Orthorhombic InSe3 from first principles

InSe3 was derived from ScSe3 (Cmcm) by replacing Sc by In.

How was it computed?
r2SCAN+D3(BJ): meta-GGA DFT (VASP), gave the structure
rev-vdW-DF2: plane-wave DFT (VASP), relaxed for itself

Computing times, on virtual CPUs of a shared Intel Xeon server
Method | k-points | One run
r2SCAN+D3(BJ) (VASP) | 9×9×9 | 3.9 min on 6 CPUs
rev-vdW-DF2 (VASP) | 9×9×9 | 2.2 min on 6 CPUs
One run is the wall time to compute the 8-atom cell from scratch, at fixed geometry with those k-points, plus any analysis of its bands, orbitals and charges, which differs between methods.

A machine-learned potential finds that this structure, once disturbed, distorts and gains at least 85 meV per atom. The density of states is a broadened average over interpolated bands, and can be 20% or more from the value at the Fermi level itself.

What does the calculation predict?
Property | r2SCAN+D3(BJ) | rev-vdW-DF2
Formation energy (eV/atom) | −0.161 | −0.116
Volume per atom (Å³) | 23.57 | 24.02
Density of states at E_F (states/eV per atom) | 0.34 | 0.44

It has no band gap in r2SCAN+D3(BJ), and the states at the Fermi level are mainly Se p.

Where are the atoms?
Orthorhombic, Cmcm (No. 63), with a = 3.838 Å, b = 26.712 Å, c = 3.678 Å
In 4c (0, 0.1700, 1/4)
Se 4c (0, 0.3000, 1/4), 4c (0, 0.5598, 1/4), 4c (0, 0.0743, 3/4)